Relaxed structures from a DFT study of Si on O's site in Dy2O3 (Ia-3)

They can include metastable forms and reference structures, such as a clean host or a free molecule. Learned potentials proposed many of the starting structures, and made any amorphous part.

A periodic cell (Dy64O95Si, charge -2), relaxed in r2SCAN:
160
Lattice="-10.5989 -10.5989 0 -10.5989 0 -10.5989 0 -10.5989 -10.5989" pbc="T T T"
O -12.056 -11.968 -20.22
O -14.873 -14.395 -19.821
O -17.278 -16.953 -19.734
Dy -13.609 -15.89 -18.551
Dy -12.965 -10.629 -18.629
Dy -15.918 -13.232 -18.223
Dy -10.553 -7.992 -18.172
O -9.187 -9.653 -17.643
O -16.805 -19.834 -17.37
O -17.249 -14.837 -17.411
O -11.731 -12.17 -17.356
O -14.565 -11.644 -17.408
O -14.864 -17.405 -17.277
O -19.514 -17.221 -17.157
O -12.217 -9.312 -17.115
O -14.406 -14.523 -16.968
Dy -18.347 -18.778 -16.122
Dy -10.603 -10.682 -16.069
Dy -13.251 -18.209 -15.905
Dy -15.878 -15.878 -15.903
Dy -10.604 -15.886 -15.905
Dy -18.557 -13.614 -15.906
Dy -13.269 -12.917 -15.92
Dy -15.892 -10.598 -15.892
Dy -13.089 -7.7 -15.792
Dy -10.46 -5.556 -15.749
O -14.378 -19.846 -14.866
O -17.283 -17.265 -14.884
O -12.104 -14.54 -14.873
O -9.105 -11.967 -14.876
Si -9.973 -8.47 -14.866
O -14.41 -9.241 -14.827
O -11.627 -17.401 -14.544
O -16.937 -14.425 -14.528
O -14.861 -12.1 -14.533
O -11.986 -11.703 -14.462
O -14.492 -16.948 -14.413
O -19.786 -14.853 -14.379
O -9.232 -14.852 -14.406
O -6.625 -9.565 -14.449
O -11.842 -6.63 -14.287
Dy -15.882 -18.566 -13.615
Dy -10.601 -13.225 -13.61
Dy -18.227 -15.99 -13.267
Dy -12.892 -15.902 -13.261
Dy -13.522 -10.587 -13.27
Dy -2.977 -10.609 -13.254
Dy -8.353 -10.481 -13.328
Dy -12.979 -5.2 -13.215
Dy -10.592 -18.558 -12.924
Dy -15.886 -13.281 -12.924
Dy -5.348 -13.208 -12.91
Dy -10.725 -7.8 -12.536
O -11.953 -20.163 -12.118
O -9.228 -16.951 -12.123
O -14.513 -14.88 -12.093
O -17.252 -11.675 -12.123
O -6.719 -11.587 -12.131
O -11.647 -14.394 -11.985
O -20.122 -12.104 -11.992
O -9.597 -12.037 -11.998
O -14.871 -9.112 -11.965
O -4.235 -9.1 -11.993
O -6.34 -6.846 -11.964
O -12.052 -9.555 -11.944
O -9.221 -6.221 -11.921
O -11.663 -3.736 -11.935
O -12.095 -17.279 -11.67
O -17.373 -14.578 -11.66
O -6.843 -14.502 -11.651
O -14.368 -11.993 -11.67
O -3.837 -11.938 -11.636
O -9.15 -9.183 -11.571
O -12.244 -6.528 -11.461
Dy -7.957 -18.214 -10.612
Dy -10.599 -15.907 -10.614
Dy -5.327 -15.874 -10.605
Dy -13.24 -13.614 -10.589
Dy -18.529 -12.95 -10.634
Dy -7.99 -12.855 -10.643
Dy -21.162 -10.596 -10.604
Dy -15.876 -10.634 -10.636
Dy -10.624 -10.606 -10.569
Dy -5.343 -10.558 -10.636
Dy -2.631 -8.299 -10.613
Dy -7.952 -7.58 -10.553
Dy -5.275 -5.327 -10.598
Dy -13.281 -2.952 -10.59
Dy -13.311 -8.295 -10.539
Dy -10.628 -5.222 -10.521
O -9.144 -14.482 -9.622
O -17.372 -9.246 -9.613
O -12.11 -11.995 -9.523
O -6.802 -9.211 -9.53
O -14.458 -6.655 -9.533
O -3.772 -6.692 -9.531
O -9.08 -3.93 -9.522
O -9.571 -17.392 -9.281
O -16.893 -12.169 -9.276
O -6.363 -12.081 -9.255
O -1.037 -9.104 -9.272
O -14.824 -14.454 -9.217
O -11.662 -9.095 -9.183
O -9.572 -6.779 -9.177
O -9.185 -1.096 -9.165
O -11.96 -14.885 -9.096
O -9.238 -11.649 -9.084
O -14.531 -9.58 -9.1
O -3.959 -9.553 -9.148
O -6.65 -6.342 -9.076
O -12 -4.198 -9.055
Dy -10.596 -13.284 -8.263
Dy -15.9 -7.954 -8.327
Dy -5.268 -7.952 -8.261
Dy -10.585 -2.634 -8.308
Dy -8.266 -15.834 -8.026
Dy -18.14 -10.66 -8.01
Dy -12.908 -10.617 -7.928
Dy -7.612 -10.596 -7.947
Dy -2.933 -5.359 -7.892
Dy -8.281 -5.302 -7.923
Dy -10.605 -7.95 -7.588
Dy -5.27 -2.704 -7.608
O -14.502 -11.701 -6.804
O -9.227 -9.552 -6.796
O -11.981 -6.341 -6.802
O -6.657 -4.284 -6.783
O -9.536 -14.424 -6.663
O -11.63 -12.096 -6.664
O -6.346 -9.103 -6.665
O -1.311 -6.374 -6.704
O -9.543 -3.79 -6.669
O -4.193 -6.847 -6.631
O -6.765 -1.427 -6.36
O -6.81 -11.967 -6.348
O -12.095 -9.236 -6.328
O -9.105 -6.668 -6.323
O -3.781 -3.965 -6.338
Dy -13.205 -12.951 -5.292
Dy -10.594 -10.611 -5.298
Dy -7.948 -8.298 -5.296
Dy -5.264 -5.348 -5.291
Dy -7.931 -2.997 -5.294
Dy -5.279 -0.053 -5.306
O -9.096 -11.978 -4.27
O -6.808 -6.682 -4.261
O -1.451 -3.918 -4.239
O -9.55 -9.115 -3.935
O -6.337 -3.813 -3.926
O -4.218 -1.534 -3.922
O -11.954 -11.645 -3.804
O -6.678 -9.56 -3.811
O -3.984 -6.334 -3.754
Dy -10.586 -13.274 -3.005
Dy -5.298 -7.955 -2.984
Dy -8.282 -10.618 -2.661
Dy -7.609 -5.301 -2.662
O -4.009 -4.169 -1.461
O -6.349 -6.777 -1.379
O -9.086 -9.23 -1.077

A periodic cell (Dy64O95Si), relaxed in r2SCAN:
160
Lattice="-10.5989 -10.5989 0 -10.5989 0 -10.5989 0 -10.5989 -10.5989" pbc="T T T"
O -12.057 -11.993 -20.222
O -17.249 -16.935 -19.755
O -14.854 -14.4 -19.848
Dy -12.993 -10.657 -18.657
Dy -13.598 -15.893 -18.545
Dy -15.908 -13.242 -18.235
Dy -10.587 -7.967 -18.175
O -17.244 -14.83 -17.404
O -14.568 -11.659 -17.406
O -16.89 -19.726 -17.298
O -14.867 -17.389 -17.262
O -11.727 -12.143 -17.31
O -9.207 -9.593 -17.342
O -19.478 -17.196 -17.18
O -12.295 -9.314 -17.172
O -14.406 -14.524 -16.964
Dy -18.434 -18.73 -16.027
Dy -10.737 -10.664 -16.016
Dy -13.26 -18.203 -15.89
Dy -21.057 -15.966 -15.919
Dy -15.878 -15.866 -15.891
Dy -10.61 -15.88 -15.887
Dy -18.528 -13.59 -15.9
Dy -13.297 -12.924 -15.898
Dy -15.9 -10.603 -15.893
Dy -5.314 -10.612 -15.884
Si -10.448 -8.106 -15.016
O -17.334 -17.235 -14.863
O -12.111 -14.527 -14.854
O -9.14 -11.864 -14.855
O -14.429 -19.83 -14.849
O -14.408 -9.241 -14.841
O -11.643 -17.388 -14.531
O -16.937 -14.398 -14.512
O -14.87 -12.091 -14.514
O -14.519 -16.943 -14.394
O -19.793 -14.859 -14.401
O -9.232 -14.808 -14.39
O -12.01 -11.684 -14.428
O -6.761 -9.51 -14.432
O -11.576 -6.858 -14.327
Dy -15.905 -18.542 -13.593
Dy -10.623 -13.227 -13.585
Dy -18.218 -15.924 -13.235
Dy -12.91 -15.894 -13.246
Dy -13.561 -10.585 -13.241
Dy -8.295 -10.588 -13.213
Dy -2.991 -10.604 -13.249
Dy -12.89 -5.301 -13.227
Dy -10.598 -18.548 -12.92
Dy -15.898 -13.249 -12.894
Dy -5.302 -13.249 -12.908
Dy -10.634 -7.907 -12.438
O -11.971 -20.152 -12.12
O -9.23 -16.939 -12.122
O -14.528 -14.856 -12.081
O -17.266 -11.646 -12.083
O -6.707 -11.624 -12.137
O -11.658 -14.384 -11.973
O -20.133 -12.111 -11.976
O -9.568 -12.075 -11.963
O -14.866 -9.099 -11.952
O -4.26 -9.106 -11.99
O -6.335 -6.805 -11.952
O -11.633 -3.801 -11.959
O -12.021 -9.597 -11.934
O -9.198 -6.261 -11.933
O -12.103 -17.27 -11.662
O -17.393 -14.535 -11.631
O -6.791 -14.517 -11.639
O -14.395 -11.969 -11.636
O -3.826 -11.965 -11.635
O -9.09 -9.234 -11.573
O -12.162 -6.609 -11.489
Dy -7.958 -18.208 -10.617
Dy -15.883 -15.894 -10.584
Dy -10.61 -15.911 -10.607
Dy -13.255 -13.595 -10.584
Dy -18.539 -12.908 -10.592
Dy -7.965 -12.902 -10.608
Dy -15.905 -10.609 -10.594
Dy -5.325 -10.575 -10.621
Dy -2.639 -8.287 -10.613
Dy -13.248 -2.987 -10.612
Dy -10.621 -10.652 -10.518
Dy -13.304 -8.319 -10.52
Dy -7.908 -7.57 -10.527
Dy -10.592 -5.229 -10.511
O -9.147 -14.491 -9.615
O -17.403 -9.225 -9.556
O -12.111 -11.988 -9.505
O -6.793 -9.219 -9.531
O -14.424 -6.669 -9.527
O -3.79 -6.676 -9.54
O -9.085 -3.907 -9.5
O -9.565 -17.398 -9.273
O -6.358 -12.088 -9.252
O -1.034 -9.102 -9.271
O -14.85 -14.411 -9.206
O -16.935 -12.104 -9.214
O -3.962 -9.555 -9.156
O -11.644 -9.111 -9.175
O -9.555 -6.785 -9.176
O -11.975 -14.869 -9.098
O -9.229 -11.67 -9.065
O -14.54 -9.567 -9.068
O -6.654 -6.334 -9.061
O -11.982 -4.215 -9.063
O -9.219 -1.028 -9.101
Dy -10.61 -13.278 -8.263
Dy -5.275 -7.953 -8.27
Dy -15.909 -7.938 -8.3
Dy -10.593 -2.629 -8.288
Dy -8.222 -15.829 -8.058
Dy -18.196 -10.605 -7.942
Dy -12.918 -10.611 -7.897
Dy -7.609 -10.596 -7.937
Dy -8.28 -5.287 -7.897
Dy -2.97 -5.318 -7.922
Dy -10.602 -7.946 -7.573
Dy -5.293 -2.661 -7.586
O -14.527 -11.662 -6.759
O -9.225 -9.553 -6.783
O -11.982 -6.337 -6.785
O -1.337 -6.335 -6.76
O -6.67 -4.248 -6.753
O -9.528 -14.406 -6.669
O -6.342 -9.1 -6.662
O -11.648 -12.107 -6.648
O -4.223 -6.823 -6.65
O -9.55 -3.774 -6.646
O -6.802 -11.966 -6.351
O -12.099 -9.233 -6.308
O -9.106 -6.659 -6.308
O -3.797 -3.941 -6.334
O -6.793 -1.376 -6.335
Dy -13.23 -12.944 -5.276
Dy -10.593 -10.611 -5.284
Dy -7.944 -8.291 -5.287
Dy -2.604 -7.701 -5.311
Dy -5.27 -5.314 -5.281
Dy -7.952 -2.961 -5.277
O -9.095 -11.979 -4.255
O -6.781 -6.669 -4.253
O -1.451 -3.987 -4.261
O -9.553 -9.111 -3.929
O -6.342 -3.799 -3.921
O -4.251 -1.506 -3.918
O -11.967 -11.673 -3.788
O -6.671 -9.553 -3.798
O -3.88 -6.368 -3.8
Dy -10.58 -13.274 -2.996
Dy -5.287 -7.952 -2.992
Dy -8.284 -10.608 -2.651
Dy -7.609 -5.293 -2.654
O -3.915 -4.246 -1.529
O -6.343 -6.784 -1.392
O -9.094 -9.227 -1.069
Dy -10.588 -10.589 -0.015
Dy -5.281 -5.308 -0.028

A periodic cell (Dy64O95Si, charge +2), relaxed in r2SCAN:
160
Lattice="-10.5989 -10.5989 0 -10.5989 0 -10.5989 0 -10.5989 -10.5989" pbc="T T T"
O -12.049 -12.01 -20.222
O -14.858 -14.413 -19.826
O -17.269 -16.932 -19.681
Dy -13.043 -10.706 -18.679
Dy -13.583 -15.899 -18.535
Dy -15.931 -13.274 -18.218
Dy -10.735 -8.033 -18.203
O -17.286 -14.886 -17.37
O -14.584 -11.697 -17.411
O -16.845 -19.736 -17.302
O -14.853 -17.395 -17.255
O -11.704 -12.133 -17.305
O -9.208 -9.521 -17.321
O -12.392 -9.349 -17.197
O -14.406 -14.531 -16.951
O -20.026 -17.476 -16.381
Dy -10.744 -10.649 -16.033
Dy -13.235 -18.206 -15.885
Dy -15.854 -15.871 -15.878
Dy -10.597 -15.882 -15.887
Dy -18.532 -13.58 -15.874
Dy -13.291 -12.923 -15.899
Dy -15.904 -10.61 -15.899
Dy -7.677 -8.29 -15.938
Si -10.388 -7.893 -15.314
O -17.334 -17.255 -14.884
O -9.142 -11.842 -14.865
O -14.408 -19.828 -14.84
O -12.1 -14.506 -14.839
O -14.405 -9.246 -14.84
O -11.629 -17.38 -14.515
O -16.956 -14.401 -14.513
O -14.86 -12.1 -14.516
O -11.417 -6.771 -14.471
O -14.503 -16.942 -14.379
O -19.871 -14.826 -14.421
O -9.225 -14.803 -14.378
O -11.986 -11.615 -14.436
O -6.713 -9.538 -14.422
Dy -15.862 -18.527 -13.569
Dy -10.616 -13.221 -13.59
Dy -18.234 -15.9 -13.259
Dy -12.889 -15.887 -13.237
Dy -13.589 -10.598 -13.238
Dy -8.246 -10.646 -13.199
Dy -2.983 -10.599 -13.233
Dy -12.92 -5.287 -13.189
Dy -10.587 -18.543 -12.903
Dy -5.286 -13.269 -12.899
Dy -15.899 -13.248 -12.894
Dy -10.579 -7.887 -12.585
O -11.966 -20.141 -12.113
O -14.517 -14.848 -12.086
O -6.683 -11.659 -12.124
O -17.258 -11.641 -12.078
O -9.224 -16.937 -12.043
O -20.128 -12.091 -11.957
O -9.536 -12.09 -11.969
O -11.964 -9.563 -12.048
O -14.846 -9.105 -11.955
O -4.264 -9.109 -11.982
O -6.345 -6.783 -11.98
O -9.204 -6.282 -11.981
O -11.62 -14.392 -11.946
O -11.64 -3.804 -11.943
O -17.41 -14.53 -11.653
O -9.076 -9.225 -11.666
O -12.085 -17.262 -11.63
O -6.781 -14.532 -11.634
O -14.393 -11.973 -11.632
O -3.816 -11.976 -11.629
O -12.101 -6.647 -11.579
Dy -7.949 -18.213 -10.573
Dy -15.897 -15.885 -10.604
Dy -10.619 -15.913 -10.581
Dy -13.253 -13.591 -10.592
Dy -18.532 -12.903 -10.587
Dy -7.939 -12.92 -10.597
Dy -15.894 -10.606 -10.59
Dy -10.598 -10.628 -10.567
Dy -5.321 -10.59 -10.612
Dy -13.267 -8.314 -10.561
Dy -2.659 -8.285 -10.619
Dy -15.896 -5.311 -10.593
Dy -13.25 -2.998 -10.59
Dy -7.905 -7.572 -10.55
Dy -10.581 -5.238 -10.52
O -3.806 -6.67 -9.558
O -9.066 -14.543 -9.544
O -12.082 -11.973 -9.542
O -17.38 -9.22 -9.536
O -6.809 -9.228 -9.549
O -14.395 -6.674 -9.547
O -9.081 -3.908 -9.511
O -1.067 -9.116 -9.279
O -14.859 -14.398 -9.221
O -16.94 -12.09 -9.206
O -6.352 -12.1 -9.242
O -3.976 -9.553 -9.163
O -11.618 -9.107 -9.216
O -9.542 -6.786 -9.192
O -9.541 -17.393 -9.083
O -11.964 -14.851 -9.078
O -9.219 -11.66 -9.102
O -14.503 -9.564 -9.091
O -6.659 -6.333 -9.086
O -11.973 -4.237 -9.066
O -9.222 -1.019 -9.084
Dy -10.605 -13.229 -8.301
Dy -5.295 -7.953 -8.287
Dy -15.857 -7.945 -8.308
Dy -10.585 -2.642 -8.289
Dy -8.279 -15.848 -8.01
Dy -3.015 -5.299 -7.953
Dy -18.197 -10.608 -7.949
Dy -12.892 -10.598 -7.931
Dy -7.607 -10.597 -7.937
Dy -8.273 -5.288 -7.906
Dy -10.586 -7.942 -7.584
Dy -5.299 -2.656 -7.596
O -14.512 -11.648 -6.784
O -9.219 -9.552 -6.784
O -11.966 -6.341 -6.777
O -1.397 -6.329 -6.772
O -6.662 -4.242 -6.752
O -9.523 -14.426 -6.704
O -11.624 -12.128 -6.654
O -6.337 -9.11 -6.67
O -4.261 -6.804 -6.665
O -9.539 -3.776 -6.646
O -6.811 -11.982 -6.346
O -12.091 -9.237 -6.33
O -9.096 -6.658 -6.315
O -3.786 -3.925 -6.333
O -6.784 -1.361 -6.328
Dy -10.732 -15.632 -5.364
Dy -2.683 -7.699 -5.361
Dy -13.264 -12.884 -5.283
Dy -15.851 -10.634 -5.296
Dy -10.582 -10.594 -5.279
Dy -7.934 -8.286 -5.288
Dy -5.279 -5.296 -5.272
Dy -7.947 -2.96 -5.279
O -9.096 -11.967 -4.234
O -6.771 -6.665 -4.232
O -1.567 -3.903 -4.186
O -9.54 -9.097 -3.919
O -6.342 -3.8 -3.909
O -4.257 -1.498 -3.91
O -11.967 -11.641 -3.792
O -6.659 -9.552 -3.799
O -3.85 -6.384 -3.807
Dy -5.289 -7.955 -2.98
Dy -10.595 -13.212 -2.94
Dy -8.271 -10.587 -2.64
Dy -7.614 -5.299 -2.635
O -3.92 -4.276 -1.499
O -6.35 -6.807 -1.352
O -9.089 -9.216 -1.037
Dy -10.59 -10.593 -0.01

A periodic cell (Dy64O95Si, charge +4), relaxed in r2SCAN:
160
Lattice="-10.5989 -10.5989 0 -10.5989 0 -10.5989 0 -10.5989 -10.5989" pbc="T T T"
O -12.13 -11.973 -20.137
O -14.878 -14.418 -19.832
O -17.271 -16.938 -19.713
Dy -13.607 -15.899 -18.552
Dy -12.952 -10.599 -18.572
Dy -15.905 -13.268 -18.199
Dy -10.612 -7.932 -18.207
O -17.271 -14.857 -17.392
O -14.546 -11.655 -17.387
O -16.891 -19.691 -17.306
O -14.884 -17.375 -17.275
O -9.175 -9.51 -17.27
O -11.69 -12.152 -17.243
O -19.697 -17.255 -16.955
O -14.394 -14.514 -16.939
O -12.051 -9.286 -16.93
Dy -18.356 -18.766 -16.076
Dy -10.546 -10.722 -16.135
Dy -13.283 -18.215 -15.9
Dy -15.895 -15.867 -15.887
Dy -18.566 -13.577 -15.9
Dy -13.336 -12.931 -15.921
O -17.381 -17.229 -14.86
O -14.462 -9.229 -14.886
O -14.468 -19.824 -14.845
O -12.104 -14.483 -14.847
O -9.108 -11.97 -14.829
O -11.677 -17.384 -14.537
O -16.953 -14.38 -14.523
O -14.89 -12.106 -14.531
O -6.828 -9.465 -14.463
O -11.562 -6.819 -14.546
O -14.542 -16.94 -14.389
O -19.841 -14.852 -14.414
O -9.215 -14.92 -14.428
O -11.969 -11.529 -14.234
Dy -15.907 -18.511 -13.578
Dy -10.598 -13.47 -13.641
Dy -18.201 -15.848 -13.252
Dy -3.014 -10.6 -13.251
Si -10.968 -10.536 -13.319
Dy -12.93 -5.279 -13.269
Dy -12.934 -15.926 -13.232
Dy -13.896 -10.607 -13.245
Dy -8.159 -10.617 -13.244
Dy -10.619 -18.553 -12.918
Dy -15.941 -13.273 -12.874
Dy -5.3 -13.29 -12.926
Dy -10.588 -7.723 -12.843
O -10.169 -11.634 -12.313
O -11.961 -9.7 -12.254
O -12.003 -20.151 -12.091
O -9.244 -16.945 -12.092
O -14.512 -14.838 -12.08
O -6.792 -11.721 -12.056
O -17.294 -11.638 -12.085
O -9.218 -6.263 -12.076
O -11.59 -14.419 -11.968
O -20.182 -12.098 -11.957
O -14.888 -9.099 -11.97
O -4.301 -9.108 -11.971
O -6.351 -6.761 -11.978
O -11.675 -3.822 -11.967
O -9.099 -9.173 -11.751
O -3.86 -11.976 -11.656
O -12.086 -6.727 -11.662
O -12.119 -17.272 -11.644
O -6.791 -14.553 -11.641
O -17.406 -14.51 -11.626
O -14.469 -11.976 -11.609
Dy -7.969 -18.219 -10.607
Dy -15.89 -15.883 -10.586
Dy -10.614 -15.941 -10.577
Dy -13.237 -13.566 -10.602
Dy -18.583 -12.902 -10.597
Dy -15.963 -10.611 -10.561
Dy -5.291 -10.579 -10.587
Dy -0.028 -10.592 -10.602
Dy -13.333 -8.273 -10.58
Dy -2.666 -8.286 -10.603
Dy -7.925 -7.573 -10.597
Dy -10.613 -5.259 -10.558
Dy -13.277 -2.985 -10.602
Dy -7.814 -12.998 -10.468
Dy -10.54 -10.494 -10.369
O -9.107 -14.533 -9.561
O -12.055 -11.912 -9.561
O -6.828 -9.235 -9.578
O -14.392 -6.68 -9.575
O -3.818 -6.67 -9.55
O -17.421 -9.227 -9.532
O -9.131 -3.921 -9.542
O -11.698 -9.041 -9.257
O -9.553 -17.408 -9.215
O -14.837 -14.381 -9.232
O -16.982 -12.094 -9.209
O -6.322 -12.122 -9.217
O -9.185 -11.681 -9.189
O -1.075 -9.098 -9.209
O -9.568 -6.806 -9.24
O -11.978 -14.833 -9.102
O -3.959 -9.564 -9.107
O -14.545 -9.544 -9.119
O -6.679 -6.338 -9.104
O -11.999 -4.255 -9.104
O -9.265 -1.023 -9.052
Dy -10.62 -13.266 -8.29
Dy -15.899 -7.928 -8.318
Dy -5.309 -7.934 -8.289
Dy -10.622 -2.673 -8.301
Dy -8.287 -15.892 -7.959
Dy -18.208 -10.622 -7.96
Dy -8.299 -5.302 -7.95
Dy -2.993 -5.302 -7.952
Dy -12.953 -10.597 -7.928
Dy -7.61 -10.579 -7.939
Dy -10.626 -7.928 -7.602
Dy -5.306 -2.668 -7.614
O -14.556 -11.638 -6.792
O -9.265 -9.572 -6.845
O -1.375 -6.369 -6.802
O -12.003 -6.343 -6.798
O -6.68 -4.262 -6.798
O -9.554 -14.392 -6.69
O -11.676 -12.101 -6.687
O -6.381 -9.103 -6.691
O -4.24 -6.821 -6.672
O -9.569 -3.796 -6.665
O -6.818 -11.972 -6.372
O -12.13 -9.226 -6.36
O -9.132 -6.678 -6.358
O -3.816 -3.934 -6.353
O -6.817 -1.37 -6.334
Dy -10.605 -15.861 -5.33
Dy -13.263 -12.917 -5.3
Dy -10.626 -10.607 -5.3
Dy -5.361 -10.589 -5.34
Dy -7.983 -8.295 -5.304
Dy -2.64 -7.638 -5.303
Dy -10.618 -5.339 -5.341
Dy -5.291 -5.316 -5.316
Dy -7.929 -3.022 -5.314
Dy -5.294 -0.029 -5.314
O -9.131 -11.971 -4.256
O -6.803 -6.687 -4.274
O -1.518 -3.94 -4.26
O -9.581 -9.103 -3.944
O -6.35 -3.833 -3.928
O -4.297 -1.494 -3.932
O -12.002 -11.652 -3.809
O -6.693 -9.561 -3.815
O -3.904 -6.365 -3.824
Dy -10.617 -13.246 -2.985
Dy -5.339 -7.928 -3.026
Dy -8.315 -10.6 -2.652
Dy -7.604 -5.343 -2.653
O -3.937 -4.266 -1.519
O -6.353 -6.812 -1.381
O -9.132 -9.229 -1.048
Dy -5.303 -5.32 -0.017

A periodic cell (Dy64O95Si, charge -1, atomic moments summing to 0.7 μB), relaxed in r2SCAN:
160
Lattice="-10.5989 -10.5989 0 -10.5989 0 -10.5989 0 -10.5989 -10.5989" pbc="T T T"
O -12.052 -11.983 -20.22
O -14.856 -14.396 -19.837
O -17.258 -16.938 -19.749
Dy -12.97 -10.64 -18.643
Dy -13.6 -15.888 -18.542
Dy -15.906 -13.237 -18.228
Dy -10.574 -7.97 -18.185
O -9.208 -9.614 -17.506
O -17.242 -14.831 -17.407
O -14.559 -11.651 -17.409
O -16.874 -19.761 -17.313
O -14.859 -17.394 -17.265
O -11.71 -12.134 -17.32
O -19.496 -17.212 -17.179
O -12.261 -9.301 -17.153
O -14.403 -14.521 -16.96
Dy -10.67 -10.625 -16.014
Dy -7.859 -8.184 -16.033
Dy -13.254 -18.203 -15.892
Dy -15.885 -15.88 -15.896
Dy -10.602 -15.881 -15.89
Dy -18.535 -13.598 -15.9
Dy -13.272 -12.91 -15.908
Dy -15.887 -10.599 -15.891
Dy -10.449 -5.436 -15.856
O -14.407 -19.834 -14.856
O -17.321 -17.257 -14.871
O -12.103 -14.528 -14.861
O -9.121 -11.911 -14.855
Si -10.31 -8.2 -14.915
O -14.404 -9.239 -14.834
O -11.634 -17.391 -14.534
O -16.932 -14.412 -14.518
O -14.856 -12.092 -14.52
O -14.508 -16.943 -14.4
O -19.784 -14.845 -14.389
O -9.227 -14.826 -14.393
O -11.991 -11.685 -14.436
O -6.703 -9.535 -14.425
O -11.664 -6.781 -14.316
Dy -15.9 -18.55 -13.604
Dy -10.61 -13.222 -13.596
Dy -18.225 -15.956 -13.25
Dy -12.901 -15.893 -13.252
Dy -2.986 -10.604 -13.25
Dy -8.331 -10.534 -13.259
Dy -13.533 -10.579 -13.249
Dy -12.907 -5.276 -13.224
Dy -10.592 -18.55 -12.92
Dy -15.887 -13.261 -12.907
Dy -5.316 -13.231 -12.907
Dy -10.66 -7.866 -12.418
O -11.962 -20.155 -12.121
O -9.224 -16.941 -12.124
O -14.518 -14.863 -12.083
O -17.255 -11.656 -12.099
O -6.72 -11.602 -12.142
O -11.651 -14.385 -11.978
O -20.125 -12.107 -11.984
O -9.579 -12.056 -11.973
O -14.864 -9.1 -11.952
O -4.247 -9.104 -11.991
O -6.332 -6.821 -11.952
O -12.033 -9.586 -11.913
O -9.197 -6.236 -11.905
O -11.637 -3.777 -11.946
O -12.097 -17.269 -11.666
O -17.381 -14.552 -11.645
O -6.805 -14.508 -11.64
O -14.379 -11.976 -11.648
O -3.829 -11.954 -11.632
O -9.104 -9.215 -11.557
O -12.198 -6.57 -11.461
Dy -7.953 -18.208 -10.615
Dy -15.877 -15.903 -10.589
Dy -10.601 -15.905 -10.611
Dy -13.246 -13.599 -10.585
Dy -18.53 -12.927 -10.61
Dy -7.971 -12.881 -10.62
Dy -21.173 -10.592 -10.61
Dy -15.887 -10.619 -10.608
Dy -5.333 -10.565 -10.629
Dy -2.635 -8.289 -10.615
Dy -13.255 -2.974 -10.604
Dy -10.619 -10.639 -10.525
Dy -13.311 -8.31 -10.514
Dy -7.914 -7.568 -10.527
Dy -10.601 -5.216 -10.502
O -9.141 -14.486 -9.615
O -17.385 -9.232 -9.581
O -12.106 -11.991 -9.503
O -6.79 -9.214 -9.522
O -14.439 -6.664 -9.519
O -3.779 -6.679 -9.537
O -9.077 -3.913 -9.5
O -9.565 -17.392 -9.282
O -6.355 -12.084 -9.254
O -1.034 -9.101 -9.279
O -14.836 -14.426 -9.21
O -16.914 -12.13 -9.24
O -3.955 -9.555 -9.154
O -11.65 -9.104 -9.168
O -9.558 -6.78 -9.168
O -11.965 -14.875 -9.098
O -9.227 -11.666 -9.064
O -14.539 -9.569 -9.07
O -6.645 -6.336 -9.06
O -9.198 -1.057 -9.134
O -11.984 -4.199 -9.05
Dy -10.601 -13.285 -8.256
Dy -5.26 -7.953 -8.261
Dy -15.915 -7.942 -8.297
Dy -10.582 -2.619 -8.286
Dy -8.235 -15.834 -8.041
Dy -18.173 -10.621 -7.971
Dy -12.913 -10.613 -7.902
Dy -7.603 -10.597 -7.936
Dy -8.274 -5.291 -7.9
Dy -2.952 -5.333 -7.909
Dy -10.599 -7.946 -7.573
Dy -5.281 -2.674 -7.594
O -14.516 -11.674 -6.77
O -9.221 -9.553 -6.785
O -11.978 -6.336 -6.789
O -6.658 -4.261 -6.76
O -9.525 -14.416 -6.662
O -6.338 -9.1 -6.66
O -1.324 -6.343 -6.738
O -9.543 -3.781 -6.65
O -11.638 -12.102 -6.649
O -4.204 -6.829 -6.639
O -6.797 -11.966 -6.346
O -12.094 -9.233 -6.31
O -9.1 -6.662 -6.308
O -3.787 -3.948 -6.334
O -6.781 -1.393 -6.346
Dy -13.219 -12.947 -5.277
Dy -10.59 -10.61 -5.285
Dy -7.939 -8.293 -5.287
Dy -2.543 -7.699 -5.258
Dy -5.259 -5.326 -5.282
Dy -7.942 -2.971 -5.28
Dy -5.305 -0.021 -5.291
O -9.09 -11.975 -4.261
O -6.783 -6.673 -4.253
O -1.447 -3.963 -4.251
O -9.547 -9.11 -3.929
O -6.335 -3.802 -3.922
O -4.238 -1.513 -3.918
O -11.96 -11.662 -3.791
O -6.667 -9.554 -3.8
O -3.907 -6.354 -3.781
Dy -10.579 -13.274 -2.998
Dy -5.282 -7.951 -2.989
Dy -8.278 -10.611 -2.653
Dy -7.602 -5.294 -2.656
O -3.94 -4.218 -1.507
O -6.339 -6.78 -1.387
O -9.087 -9.227 -1.072
Dy -5.29 -5.295 -0.02
